Relaxed structures: YSc2AlN4

In YSc2AlN4, every Sc atom was replaced by Ga or In. Each began in the structure of YSc2AlN4, and the atoms and the lattice relaxed within its symmetry.

YGa2AlN4 (C2/m), unstable to distortion according to a learned potential, relaxed in PBEsol (VASP):
{"group": "C2/m", "cell": {"a": 10.005, "b": 3.072, "c": 5.62, "beta": 97.98}, "sites": [["Al", "2b", 0, 0.5, 0], ["Ga", "4i", 0.2361, 0, 0.2145], ["N", "4i", 0.1248, 0, 0.8845], ["N", "4i", 0.1274, 0.5, 0.3242], ["Y", "2c", 0, 0, 0.5]]}

YIn2AlN4 (C2/m), unstable to distortion according to a learned potential, relaxed in PBEsol (VASP):
{"group": "C2/m", "cell": {"a": 10.647, "b": 3.252, "c": 5.649, "beta": 100.16}, "sites": [["Al", "2b", 0, 0.5, 0], ["In", "4i", 0.2477, 0, 0.243], ["N", "4i", 0.1134, 0, 0.8928], ["N", "4i", 0.123, 0.5, 0.353], ["Y", "2c", 0, 0, 0.5]]}

YIn2AlN4 (C2/m), held on the lattice of YSc2AlN4, relaxed in r2SCAN (VASP):
{"group": "C2/m", "cell": {"a": 10.583, "b": 3.188, "c": 5.576, "beta": 99.56}, "sites": [["Al", "2b", 0, 0.5, 0], ["In", "4i", 0.2496, 0, 0.2433], ["N", "4i", 0.1131, 0, 0.8932], ["N", "4i", 0.1243, 0.5, 0.3524], ["Y", "2c", 0, 0, 0.5]]}

YIn2AlN4 (C2/m), held on the lattice of YSc2AlN4, relaxed in PBEsol (VASP):
{"group": "C2/m", "cell": {"a": 10.521, "b": 3.171, "c": 5.533, "beta": 99.44}, "sites": [["Al", "2b", 0, 0.5, 0], ["In", "4i", 0.2497, 0.5, 0.7559], ["N", "4i", 0.113, 0, 0.8932], ["N", "4i", 0.1239, 0.5, 0.3528], ["Y", "2c", 0, 0, 0.5]]}
